Relaxed structures: Sb4Se3Te3

Sheets with different numbers of (010) layers were taken from layered Sb4Se3Te3, stacked as in the bulk. Indices refer to the conventional cell of the ordered crystal (Pmn21). Each sheet stands free in vacuum, and its atoms and in-plane lattice relaxed.

A sheet of Sb4Se3Te3 (Pmn21), 1 layer, relaxed in PBE+D3(BJ) (VASP):
20
Lattice="4.1071 0 0 0 11.4615 0 0 0 24.5828" pbc="T T F"
Te 2.054 9.088 6.376
Sb 0 10.887 7.459
Se 0 6.246 7.671
Te 2.054 1.729 8.48
Sb 2.054 7.529 8.93
Sb 0 3.913 9.558
Se 0 9.877 9.862
Se 2.054 5.241 10.836
Sb 2.054 0.448 11.027
Te 0 2.349 12.037
Te 2.054 8.08 12.546
Sb 0 6.178 13.556
Se 0 10.972 13.747
Se 2.054 4.147 14.721
Sb 2.054 9.643 15.025
Sb 0 1.798 15.653
Te 0 7.46 16.103
Se 2.054 0.515 16.912
Sb 2.054 5.156 17.124
Te 0 3.357 18.207

A sheet of Sb4Se3Te3 (Pmn21), 2 layers, relaxed in PBE+D3(BJ) (VASP):
40
Lattice="4.11 0 0 0 11.5115 0 0 0 36.6904" pbc="T T F"
Te 2.055 9.092 6.341
Sb 0 10.898 7.411
Se 0 6.25 7.631
Te 2.055 1.691 8.429
Sb 2.055 7.526 8.895
Sb 0 3.898 9.502
Se 0 9.898 9.819
Se 2.055 5.223 10.773
Sb 2.055 0.405 10.972
Te 0 2.318 11.975
Te 2.055 8.094 12.533
Sb 0 6.169 13.464
Se 0 10.99 13.723
Se 2.055 4.232 14.744
Sb 2.055 9.707 15.012
Sb 0 1.959 15.509
Te 0 7.434 16.02
Se 2.055 0.635 16.762
Sb 2.055 5.309 17.158
Te 0 3.385 18.081
Te 2.055 9.141 18.61
Sb 0 11.065 19.532
Se 0 6.39 19.928
Te 2.055 1.678 20.671
Sb 2.055 7.714 21.181
Sb 0 3.951 21.678
Se 0 9.988 21.946
Se 2.055 5.234 22.968
Sb 2.055 0.413 23.226
Te 0 2.339 24.157
Te 2.055 8.074 24.715
Sb 0 6.161 25.718
Se 0 10.979 25.917
Se 2.055 4.143 26.872
Sb 2.055 9.654 27.188
Sb 0 1.77 27.796
Te 0 7.447 28.262
Se 2.055 0.494 29.059
Sb 2.055 5.142 29.279
Te 0 3.336 30.349
